Relaxed structures: GeSb2Se2Te2

In a sheet of GeSb2Se2Te2, one Te atom in 8 (3-fold site) was replaced by P, I or Bi. All runs used one cell of 28 atoms, in which the atoms and the in-plane lattice relaxed.

A sheet of GeSb2Se2Te2, relaxed in PBE (GPAW):
28
Lattice="8.2858 0 0 -4.1429 7.1757 0 0 0 23.6658" pbc="T T F"
Se 0 0 6.461
Se 4.143 0 6.461
Se -2.071 3.588 6.461
Se 2.071 3.588 6.461
Sb 0 2.392 7.948
Sb 4.143 2.392 7.948
Sb -2.071 5.98 7.948
Sb 2.071 5.98 7.948
Te 2.071 1.196 10.046
Te 6.214 1.196 10.046
Te 0 4.784 10.046
Te 4.143 4.784 10.046
Sb 0 0 12.098
Sb 4.143 0 12.098
Sb -2.071 3.588 12.098
Sb 2.071 3.588 12.098
Se 0 2.392 13.644
Se 4.143 2.392 13.644
Se -2.071 5.98 13.644
Se 2.071 5.98 13.644
Ge 2.071 1.196 15.789
Ge 6.214 1.196 15.789
Ge 0 4.784 15.789
Ge 4.143 4.784 15.789
Te 0 0 17.255
Te 4.143 0 17.255
Te -2.071 3.588 17.255
Te 2.071 3.588 17.255

P substituting for Te (3-fold site) in a sheet of GeSb2Se2Te2, 1 in 8, spin-polarized, relaxed in PBE (GPAW):
28
Lattice="8.207 0 0 -4.1035 7.1074 0 0 0 23.6658" pbc="T T F"
Se 0 0 6.436
Se -2.047 3.557 6.4
Se 2.047 3.557 6.4
Se 0 7.102 6.4
Sb 4.103 2.369 7.817
Sb 0 2.361 7.961
Sb -2.059 5.927 7.961
Sb 2.059 5.927 7.961
Te 2.069 1.194 10.02
Te 6.138 1.194 10.02
Te 4.103 4.719 10.02
Te 0 4.738 10.051
Sb 0 0 11.99
Sb 4.103 0.002 12.148
Sb 2.053 3.553 12.148
Sb 6.154 3.553 12.148
Se 0 2.358 13.663
Se 4.103 2.369 13.706
Se -2.061 5.928 13.663
Se 2.061 5.928 13.663
Ge 0 4.738 15.793
Ge 1.897 1.095 15.909
Ge 6.31 1.095 15.909
Ge 4.103 4.917 15.909
P 0 0 17.042
Te -2.03 3.566 17.273
Te 2.03 3.566 17.273
Te 0 7.082 17.273

I substituting for Te (3-fold site) in a sheet of GeSb2Se2Te2, 1 in 8, spin-polarized, relaxed in PBE (GPAW):
28
Lattice="8.3998 0 0 -4.1999 7.2745 0 0 0 23.6658" pbc="T T F"
Se 0 0 6.584
Se 4.2 0.003 6.551
Se 2.102 3.636 6.551
Se 6.297 3.636 6.551
Sb 4.2 2.425 7.852
Sb 0 2.407 8.04
Sb -2.115 6.071 8.04
Sb 2.115 6.071 8.04
Te 2.11 1.218 10.094
Te 6.29 1.218 10.094
Te 0 4.85 10.136
Te 4.2 4.839 10.094
Sb 0 0 11.939
Sb -2.056 3.663 12.154
Sb 2.056 3.663 12.154
Sb 0 7.223 12.154
Se 0 2.462 13.613
Se -2.068 6.043 13.613
Se 2.068 6.043 13.613
Se 4.2 2.425 13.739
Ge 2.242 1.294 15.657
Ge 6.158 1.294 15.657
Ge 4.2 4.686 15.657
Ge 0 4.85 15.68
I 0 0 17.196
Te 4.2 0.025 17.168
Te 2.121 3.625 17.168
Te 6.279 3.625 17.168

Bi substituting for Te (3-fold site) in a sheet of GeSb2Se2Te2, 1 in 8, spin-polarized, relaxed in PBE (GPAW):
28
Lattice="8.3031 0 0 -4.1515 7.1907 0 0 0 23.6658" pbc="T T F"
Se 0 0 6.51
Se -2.072 3.598 6.451
Se 2.072 3.598 6.451
Se 0 7.186 6.451
Sb 4.152 2.397 7.8
Sb 0 2.387 8.003
Sb -2.084 5.997 8.003
Sb 2.084 5.997 8.003
Te 2.093 1.208 10.032
Te 6.21 1.208 10.032
Te 4.152 4.774 10.032
Te 0 4.794 10.08
Sb 0 0 11.92
Sb -2.067 3.6 12.158
Sb 2.067 3.6 12.158
Sb 0 7.181 12.158
Se 0 2.404 13.626
Se -2.069 5.989 13.626
Se 2.069 5.989 13.626
Se 4.152 2.397 13.732
Ge 0 4.794 15.706
Ge 2.073 1.197 15.825
Ge 6.23 1.197 15.825
Ge 4.152 4.797 15.825
Te 4.152 0.006 17.201
Te 2.081 3.592 17.201
Te 6.222 3.592 17.201
Bi 0 0 17.326
